Crystal record: ZrAuGa (F-43m)

This crystal was modelled from HfAuGa (F-43m) by replacing Hf by Zr.

How was it computed?
The geometry is from r2SCAN (VASP, 450 eV cutoff) under symmetry constraints. Single-point runs followed with the hybrid HSE06 (VASP).

Computing times, on virtual CPUs of a shared Intel Xeon server
Method | k-points | One run
r2SCAN (VASP) | 8×8×8 | not given
r2SCAN-L (VASP) | 8×8×8 | not given
MS2 (GPAW) | 8×8×8 | 62 s on 2 CPUs
HSE06 (VASP) | 5×5×5 | not given
HSEsol (VASP) | 5×5×5 | not given
One run is the wall time to compute the 3-atom cell from scratch, at fixed geometry with those k-points, plus any analysis of its bands, orbitals and charges, which differs between methods.

A mobility here is the drift mobility that phonons alone allow, with no impurities, defects or alloy disorder; a Hall mobility can be 0.6 to 2 times that. It is from the Boltzmann equation at the r2SCAN geometry, with bands fitted to a separate HSE06 run and spin–orbit coupling added. The phonons and couplings are PBEsol's, as the program for them takes no meta-GGA. The phonons are adjusted to match the speeds of sound and zone-centre vibrations of r2SCAN (VASP), and PBEsol's permittivity is lowered by a rule tuned to measured ones. In tests with r2SCAN the mobility was 0.7 to 1.2 times the highest measured one for the purest crystals (Si, Ge, GaAs and InP). Across 33 crystals this ratio was typically 1.3, as it was with PBEsol, and between 0.8 and 5 in four cases out of five. A change of under about 10% can be numerical.

Where are the atoms?
data_ZrAuGa
_symmetry_space_group_name_H-M 'F-43m'
_symmetry_Int_Tables_number 216
_cell_length_a 6.264
_cell_length_b 6.264
_cell_length_c 6.264
_cell_angle_alpha 90
_cell_angle_beta 90
_cell_angle_gamma 90
loop_
_atom_site_label
_atom_site_fract_x
_atom_site_fract_y
_atom_site_fract_z
Ga1 0 0 0.5
Zr1 0 0 0
Au1 0.25 0.25 0.25

What does the calculation predict?
Band gap (eV): r2SCAN gives 0.79, HSE06 gives 0.91
Formation energy (eV/atom): r2SCAN gives −0.659
Volume per atom (Å³): r2SCAN gives 20.48
Electron mobility at 300 K (mean over directions), in cm²/(V s): r2SCAN gives 405

In r2SCAN the conduction edge is mainly Zr d and Au d.

What is known of its stability?
At 0 K, r2SCAN finds no imaginary vibration at the zone centre.